Relaxed structures: Hf4BC3

One point defect at a time was put into Hf4BC3: Hf vacancy (next to 6 C); C interstitial; Hf interstitial. The perfect cell has 32 atoms. Its lattice was held, and the atoms relaxed.

Hf4BC3 (Pm-3m), relaxed in PBEsol (GPAW):
{"group": "Pm-3m", "cell": {"a": 4.656}, "sites": [["B", "1b", 0.5, 0.5, 0.5], ["C", "3d", 0, 0, 0.5], ["Hf", "1a", 0, 0, 0], ["Hf", "3c", 0, 0.5, 0.5]]}

A neutral Hf vacancy (next to 6 C) in Hf4BC3 (Pm-3m), 32-atom cell, relaxed in r2SCAN (VASP):
{"group": "Im-3m", "cell": {"a": 9.351}, "sites": [["B", "8c", 0.25, 0.25, 0.25], ["C", "12d", 0, 0.25, 0.5], ["C", "12e", 0, 0, 0.2621], ["Hf", "6b", 0, 0, 0.5], ["Hf", "24h", 0, 0.2482, 0.2482]]}

A neutral Hf vacancy (next to 6 C) in Hf4BC3 (Pm-3m), 32-atom cell, relaxed in PBEsol (GPAW):
{"group": "Im-3m", "cell": {"a": 9.312}, "sites": [["B", "8c", 0.25, 0.25, 0.25], ["C", "12d", 0, 0.25, 0.5], ["C", "12e", 0, 0, 0.2605], ["Hf", "6b", 0, 0, 0.5], ["Hf", "24h", 0, 0.2483, 0.2483]]}

A neutral C interstitial in Hf4BC3 (Pm-3m), 32-atom cell, relaxed in r2SCAN (VASP):
{"group": "R3m", "cell": {"a": 13.225, "c": 8.098}, "sites": [["B", "3a", 0, 0, 0.7218], ["B", "9b", 0.0025, 0.5013, 0.0113], ["C", "3a", 0, 0, 0.0119], ["C", "9b", 0.0724, 0.1449, 0.6791], ["C", "9b", 0.1704, 0.0852, 0.3351], ["C", "18c", 0.0813, 0.4142, 0.6778], ["Hf", "3a", 0, 0, 0.4577], ["Hf", "9b", 0.0024, 0.5012, 0.5125], ["Hf", "9b", 0.0838, 0.1675, 0.167], ["Hf", "9b", 0.1765, 0.0882, 0.8572], ["Hf", "18c", 0.0861, 0.4176, 0.1758]]}

A neutral C interstitial in Hf4BC3 (Pm-3m), 32-atom cell, relaxed in PBEsol (GPAW):
{"group": "R3m", "cell": {"a": 13.17, "c": 8.065}, "sites": [["B", "3a", 0, 0, 0.7254], ["B", "9b", 0.0028, 0.5014, 0.0106], ["C", "3a", 0, 0, 0.0088], ["C", "9b", 0.0726, 0.1452, 0.6792], ["C", "9b", 0.1704, 0.0852, 0.3347], ["C", "18c", 0.0808, 0.4136, 0.6781], ["Hf", "3a", 0, 0, 0.4598], ["Hf", "9b", 0.0032, 0.5016, 0.5118], ["Hf", "9b", 0.0835, 0.167, 0.1667], ["Hf", "9b", 0.1769, 0.0885, 0.8575], ["Hf", "18c", 0.0864, 0.4179, 0.1759]]}

A neutral Hf interstitial in Hf4BC3 (Pm-3m), 32-atom cell, relaxed in r2SCAN (VASP):
{"group": "R3m", "cell": {"a": 13.225, "c": 8.098}, "sites": [["B", "3a", 0, 0, 0.4993], ["B", "9b", 0.1698, 0.3397, 0.8323], ["C", "9b", 0.0847, 0.1695, 0.1765], ["C", "9b", 0.1716, 0.0858, 0.836], ["C", "18c", 0.0011, 0.2551, 0.495], ["Hf", "3a", 0, 0, 0.0673], ["Hf", "3a", 0, 0, 0.7641], ["Hf", "9b", 0.0988, 0.1977, 0.6421], ["Hf", "9b", 0.1689, 0.3378, 0.326], ["Hf", "9b", 0.1707, 0.0854, 0.3418], ["Hf", "18c", 0.0033, 0.2479, 0.9975]]}

A neutral Hf interstitial in Hf4BC3 (Pm-3m), 32-atom cell, relaxed in PBEsol (GPAW):
{"group": "R3m", "cell": {"a": 13.17, "c": 8.065}, "sites": [["B", "3a", 0, 0, 0.4987], ["B", "9b", 0.1702, 0.3403, 0.8324], ["C", "9b", 0.085, 0.1699, 0.1776], ["C", "9b", 0.1721, 0.086, 0.8363], ["C", "18c", 0.0012, 0.256, 0.4943], ["Hf", "3a", 0, 0, 0.0676], ["Hf", "3a", 0, 0, 0.764], ["Hf", "9b", 0.0991, 0.1982, 0.642], ["Hf", "9b", 0.1691, 0.3381, 0.3261], ["Hf", "9b", 0.1706, 0.0853, 0.3421], ["Hf", "18c", 0.0035, 0.2478, 0.9974]]}
